Relaxed structures: HfAuIn

In HfAuIn, one Au atom in 10 was replaced by Cu or Zn. All runs used one cell of 30 atoms, in which the atoms and the lattice relaxed.

HfAuIn (started in Cmcm), relaxed in PBEsol:
{"group": "C2/c", "cell": {"a": 3.395, "b": 22.013, "c": 3.38, "beta": 90.02}, "sites": [["Au", "4e", 0, 0.3627, 0.25], ["Hf", "4e", 0, 0.2069, 0.25], ["In", "4e", 0, 0.0566, 0.25]]}

Cu substituting for Au in HfAuIn (Cmcm), 1 in 10, relaxed in r2SCAN:
30
Lattice="-3.4147 0 -6.7904 6.8335 0 -3.3972 1.7074 -11.0363 3.3952" pbc="T T T"
Hf 3.404 -4.547 -7.662
In 0.053 -1.276 -7.68
In 3.367 -1.277 -7.679
Au -1.728 -3.016 -5.952
Au 1.718 -3.021 -5.956
In 5.127 -9.783 -5.944
Hf 1.715 -6.464 -5.939
Hf 5.121 -6.464 -5.948
Au 5.117 -3.021 -5.93
Au 0.001 -8.007 -4.244
Au 3.418 -8.007 -4.237
Hf 0.001 -4.546 -4.244
Hf 3.431 -4.547 -4.225
In 0.001 -1.253 -4.244
In 3.469 -1.277 -4.207
In 1.707 -9.8 -2.554
In 5.125 -9.819 -2.548
Hf 1.704 -6.462 -2.541
Hf 5.125 -6.458 -2.548
Au 1.73 -3.016 -2.537
Cu 5.125 -3.043 -2.548
Au 3.418 -8.01 -0.854
Au 6.832 -8.007 -0.858
Hf 3.436 -4.545 -0.864
Au -0.002 -8.01 -0.845
Hf -0.019 -4.545 -0.834
In -0.051 -1.276 -0.809
In 5.124 -9.783 0.848
Hf 1.712 -6.462 0.842
In 1.709 -9.8 0.855

Cu substituting for Au in HfAuIn (Cmcm), 1 in 10, relaxed in PBEsol:
30
Lattice="-3.3798 0 -6.7292 6.7647 0 -3.3671 1.6899 -10.9951 3.3646" pbc="T T T"
Hf 3.367 -4.532 -7.595
In 0.053 -1.269 -7.608
In 3.332 -1.271 -7.61
In 5.075 -9.751 -5.891
Hf 1.698 -6.435 -5.886
Hf 5.069 -6.435 -5.894
Au -1.705 -3.002 -5.899
Au 1.702 -3.007 -5.895
Au 5.066 -3.007 -5.885
Au 0.001 -7.977 -4.206
Au 3.383 -7.981 -4.2
Hf 0.001 -4.534 -4.206
Hf 3.4 -4.532 -4.185
In 3.435 -1.271 -4.169
In 0.001 -1.243 -4.206
In 1.689 -9.765 -2.532
In 5.074 -9.786 -2.525
Hf 1.688 -6.432 -2.517
Hf 5.074 -6.436 -2.525
Au 1.708 -3.002 -2.514
Cu 5.074 -3.03 -2.525
Au 6.764 -7.981 -0.851
Hf 3.404 -4.53 -0.858
Au -0.001 -7.985 -0.839
Au 3.383 -7.985 -0.845
Hf -0.022 -4.53 -0.825
In -0.05 -1.269 -0.805
In 1.693 -9.765 0.848
In 5.072 -9.751 0.84
Hf 1.694 -6.432 0.834

Zn substituting for Au in HfAuIn (Cmcm), 1 in 10, relaxed in r2SCAN:
30
Lattice="-3.4407 0 -6.8212 6.8745 0 -3.4071 1.7204 -11.0044 3.4106" pbc="T T T"
Hf 3.439 -4.55 -7.672
In -0.014 -1.254 -7.664
In 3.449 -1.257 -7.659
In 5.147 -9.764 -5.967
Hf 1.717 -6.455 -5.965
Hf 5.154 -6.455 -5.967
Au -1.745 -3.034 -5.965
Au 1.714 -3.034 -5.998
Au 5.157 -3.034 -5.934
Au -0.002 -7.984 -4.262
Au 3.437 -7.979 -4.257
Hf -0.002 -4.546 -4.262
Hf 3.432 -4.55 -4.26
In -0.002 -1.259 -4.262
In 3.422 -1.257 -4.273
In 5.156 -9.75 -2.555
Hf 1.715 -6.456 -2.555
Hf 5.156 -6.434 -2.555
Au 1.741 -3.034 -2.559
Zn 5.156 -2.956 -2.555
In 1.715 -9.756 -2.55
Au 3.443 -7.978 -0.854
Au 6.874 -7.979 -0.854
Hf 3.434 -4.551 -0.854
In 0.01 -1.254 -0.86
Au -0.006 -7.978 -0.85
Hf 0.003 -4.551 -0.849
In 1.722 -9.756 0.846
In 5.165 -9.764 0.856
Hf 1.723 -6.456 0.852

Zn substituting for Au in HfAuIn (Cmcm), 1 in 10, relaxed in PBEsol:
30
Lattice="-3.4018 0 -6.7664 6.8019 0 -3.3824 1.7009 -10.9571 3.3832" pbc="T T T"
Hf 3.398 -4.534 -7.616
In -0.009 -1.246 -7.601
In 3.411 -1.248 -7.601
In 5.096 -9.723 -5.921
Hf 1.702 -6.423 -5.917
Hf 5.099 -6.423 -5.923
Au -1.722 -3.02 -5.92
Au 1.698 -3.02 -5.943
Au 5.103 -3.02 -5.897
Au 0 -7.949 -4.229
Au 3.4 -7.949 -4.225
Hf 0 -4.531 -4.229
Hf 3.403 -4.534 -4.224
In 0 -1.251 -4.229
In 3.39 -1.248 -4.239
In 1.697 -9.714 -2.53
In 5.101 -9.711 -2.537
Hf 1.698 -6.422 -2.535
Hf 5.101 -6.414 -2.537
Au 1.721 -3.02 -2.538
Zn 5.101 -2.937 -2.537
Hf 3.403 -4.535 -0.851
In 0.008 -1.246 -0.857
Au -0.004 -7.946 -0.845
Au 3.405 -7.946 -0.846
Au 6.803 -7.949 -0.848
Hf -0.002 -4.535 -0.84
In 1.704 -9.714 0.839
In 5.107 -9.723 0.848
Hf 1.703 -6.422 0.844
